Relaxed structures: Mg3Sb2

One point defect at a time was put into Mg3Sb2: Mg vacancy (7-fold site); F interstitial. The perfect cell has 30 atoms. Its lattice was held, and the atoms relaxed.

A neutral Mg vacancy (7-fold site) in Mg3Sb2 (P-3m1), 30-atom cell, relaxed in PBEsol (VASP):
{"group": "P31m", "cell": {"a": 7.89, "c": 14.364}, "sites": [["Mg", "1a", 0, 0, 0.1821], ["Mg", "2b", "1/3", "2/3", 0.1838], ["Mg", "2b", "1/3", "2/3", 0.6765], ["Mg", "3c", 0, 0.314, 0.8117], ["Mg", "3c", 0, 0.3327, 0.3189], ["Mg", "3c", 0, 0.6563, 0.9961], ["Mg", "3c", 0, 0.6597, 0.5095], ["Sb", "1a", 0, 0, 0.3866], ["Sb", "1a", 0, 0, 0.9062], ["Sb", "2b", "1/3", "2/3", 0.3888], ["Sb", "2b", "1/3", "2/3", 0.8821], ["Sb", "3c", 0, 0.3176, 0.6122], ["Sb", "3c", 0, 0.3339, 0.1113]]}

A neutral F interstitial in Mg3Sb2 (P-3m1), 30-atom cell, spin-polarized, relaxed in PBEsol (VASP):
{"group": "P31m", "cell": {"a": 7.89, "c": 14.364}, "sites": [["F", "1a", 0, 0, 0.8684], ["Mg", "1a", 0, 0, 0.0119], ["Mg", "1a", 0, 0, 0.4969], ["Mg", "2b", "1/3", "2/3", 0.503], ["Mg", "2b", "1/3", "2/3", 0.9987], ["Mg", "3c", 0, 0.3403, 0.1836], ["Mg", "3c", 0, 0.3632, 0.6845], ["Mg", "3c", 0, 0.6754, 0.3171], ["Mg", "3c", 0, 0.7358, 0.8207], ["Sb", "3c", 0, 0.342, 0.3878], ["Sb", "3c", 0, 0.3964, 0.8843], ["Sb", "3c", 0, 0.6735, 0.1115], ["Sb", "3c", 0, 0.6903, 0.613]]}
